Relaxed structures: TiAu

The amount of Bi in TiAu was varied, by putting it in place of one Au atom in cells of 32, 16 and 8 atoms. In each cell the atoms and the lattice relaxed.

Bi substituting for Au in TiAu (P4/nmm), 6.25% Bi, relaxed in r2SCAN (our DFT code):
{"group": "I4mm", "cell": {"a": 9.469, "c": 12.218}, "sites": [["Au", "2a", 0, 0, 0.3053], ["Au", "4b", 0, 0.5, 0.3069], ["Au", "8c", 0.2468, 0.2468, 0.3054], ["Au", "8d", 0, 0.2479, 0.4454], ["Au", "8d", 0, 0.2567, 0.9453], ["Bi", "2a", 0, 0, 0.8064], ["Ti", "2a", 0, 0, 0.0618], ["Ti", "2a", 0, 0, 0.5594], ["Ti", "4b", 0, 0.5, 0.0552], ["Ti", "8c", 0.2499, 0.2499, 0.5568], ["Ti", "8d", 0, 0.2498, 0.193], ["Ti", "8d", 0, 0.2616, 0.6899]]}

Bi substituting for Au in TiAu (P4/nmm), 6.25% Bi, relaxed in PBEsol (our DFT code):
{"group": "I4mm", "cell": {"a": 9.412, "c": 12.067}, "sites": [["Au", "2a", 0, 0, 0.3059], ["Au", "4b", 0, 0.5, 0.3071], ["Au", "8c", 0.2471, 0.2471, 0.306], ["Au", "8d", 0, 0.2483, 0.445], ["Au", "8d", 0, 0.2565, 0.9449], ["Bi", "2a", 0, 0, 0.8065], ["Ti", "2a", 0, 0, 0.0619], ["Ti", "2a", 0, 0, 0.5591], ["Ti", "4b", 0, 0.5, 0.0557], ["Ti", "8c", 0.2498, 0.2498, 0.057], ["Ti", "8d", 0, 0.2496, 0.1929], ["Ti", "8d", 0, 0.2614, 0.6895]]}

Bi substituting for Au in TiAu (P4/nmm), 6.25% Bi, relaxed in HSE06 (our DFT code):
{"group": "I4mm", "cell": {"a": 9.356, "c": 12.408}, "sites": [["Au", "2a", 0, 0, 0.3048], ["Au", "4b", 0, 0.5, 0.3075], ["Au", "8c", 0.2468, 0.2468, 0.3054], ["Au", "8d", 0, 0.2475, 0.4449], ["Au", "8d", 0, 0.2559, 0.9448], ["Bi", "2a", 0, 0, 0.8085], ["Ti", "2a", 0, 0, 0.0638], ["Ti", "2a", 0, 0, 0.5611], ["Ti", "4b", 0, 0.5, 0.056], ["Ti", "8c", 0.2497, 0.2497, 0.5582], ["Ti", "8d", 0, 0.2504, 0.1916], ["Ti", "8d", 0, 0.2613, 0.6888]]}

Bi substituting for Au in TiAu (P4/nmm), 12.5% Bi, relaxed in r2SCAN (our DFT code):
{"group": "I4mm", "cell": {"a": 6.744, "c": 12.254}, "sites": [["Au", "2a", 0, 0, 0.4322], ["Au", "4b", 0, 0.5, 0.4301], ["Au", "8c", 0.2396, 0.2396, 0.5715], ["Bi", "2a", 0, 0, 0.9331], ["Ti", "2a", 0, 0, 0.1824], ["Ti", "2a", 0, 0, 0.6874], ["Ti", "4b", 0, 0.5, 0.1812], ["Ti", "8c", 0.2388, 0.2388, 0.3141]]}

Bi substituting for Au in TiAu (P4/nmm), 12.5% Bi, relaxed in PBEsol (our DFT code):
{"group": "I4mm", "cell": {"a": 6.705, "c": 12.093}, "sites": [["Au", "2a", 0, 0, 0.4328], ["Au", "4b", 0, 0.5, 0.4308], ["Au", "8c", 0.2401, 0.2401, 0.571], ["Bi", "2a", 0, 0, 0.9334], ["Ti", "2a", 0, 0, 0.1827], ["Ti", "2a", 0, 0, 0.6874], ["Ti", "4b", 0, 0.5, 0.1812], ["Ti", "8c", 0.2389, 0.2389, 0.3139]]}

Bi substituting for Au in TiAu (P4/nmm), 12.5% Bi, relaxed in HSE06 (our DFT code):
{"group": "I4mm", "cell": {"a": 6.649, "c": 12.497}, "sites": [["Au", "2a", 0, 0, 0.4314], ["Au", "4b", 0, 0.5, 0.4303], ["Au", "8c", 0.2396, 0.2396, 0.5709], ["Bi", "2a", 0, 0, 0.9355], ["Ti", "2a", 0, 0, 0.1838], ["Ti", "2a", 0, 0, 0.6885], ["Ti", "4b", 0, 0.5, 0.1832], ["Ti", "8c", 0.2396, 0.2396, 0.3126]]}

Bi substituting for Au in TiAu (P4/nmm), 25% Bi, relaxed in r2SCAN (our DFT code):
8
Lattice="3.4305 3.4305 0 3.4305 -3.4305 0 0 3.4305 -6.1739" pbc="T T T"
Ti 1.715 3.43 -5.357
Ti 5.146 3.43 -5.406
Au 3.43 1.715 -4.018
Au 3.43 5.146 -4.018
Au 1.715 0 -2.194
Bi 5.146 0 -2.244
Ti 3.43 -1.715 -0.729
Ti 3.43 1.715 -0.729

Bi substituting for Au in TiAu (P4/nmm), 25% Bi, relaxed in PBEsol (our DFT code):
8
Lattice="3.4089 3.4089 0 3.4089 -3.4089 0 0 3.4089 -6.0762" pbc="T T T"
Ti 1.704 3.409 -5.273
Ti 5.113 3.409 -5.316
Au 3.409 1.704 -3.938
Au 3.409 5.113 -3.938
Au 1.704 0 -2.177
Bi 5.113 0 -2.221
Ti 3.409 -1.704 -0.721
Ti 3.409 1.704 -0.721

Bi substituting for Au in TiAu (P4/nmm), 25% Bi, relaxed in LDA (GPAW):
8
Lattice="3.3892 3.3892 0 3.3892 -3.3892 0 0 3.3892 -5.999" pbc="T T T"
Ti 1.695 3.389 -5.207
Ti 5.084 3.389 -5.248
Au 3.389 1.695 -3.888
Au 3.389 5.084 -3.888
Bi 5.084 0 -2.188
Au 1.695 0 -2.148
Ti 3.389 -1.695 -0.714
Ti 3.389 1.695 -0.714

Bi substituting for Au in TiAu (P4/nmm), 25% Bi, relaxed in HSE06 (our DFT code):
8
Lattice="3.378 3.378 0 3.378 -3.378 0 0 3.378 -6.3216" pbc="T T T"
Ti 5.067 3.378 -5.568
Ti 1.689 3.378 -5.513
Au 3.378 1.689 -4.107
Au 3.378 5.067 -4.107
Bi 5.067 0 -2.302
Au 1.689 0 -2.237
Ti 3.378 -1.689 -0.726
Ti 3.378 1.689 -0.726

Bi substituting for Au in TiAu (P4/nmm), 25% Bi, relaxed in rev-vdW-DF2 (CP2K):
8
Lattice="3.4301 3.4301 0 3.4301 -3.4301 0 0 3.4301 -6.2254" pbc="T T T"
Ti 1.715 3.43 -5.422
Ti 5.145 3.43 -5.437
Au 3.43 1.715 -4.07
Au 3.43 5.145 -4.07
Bi 5.145 0 -2.267
Au 1.715 0 -2.204
Ti 3.43 -1.715 -0.716
Ti 3.43 1.715 -0.716
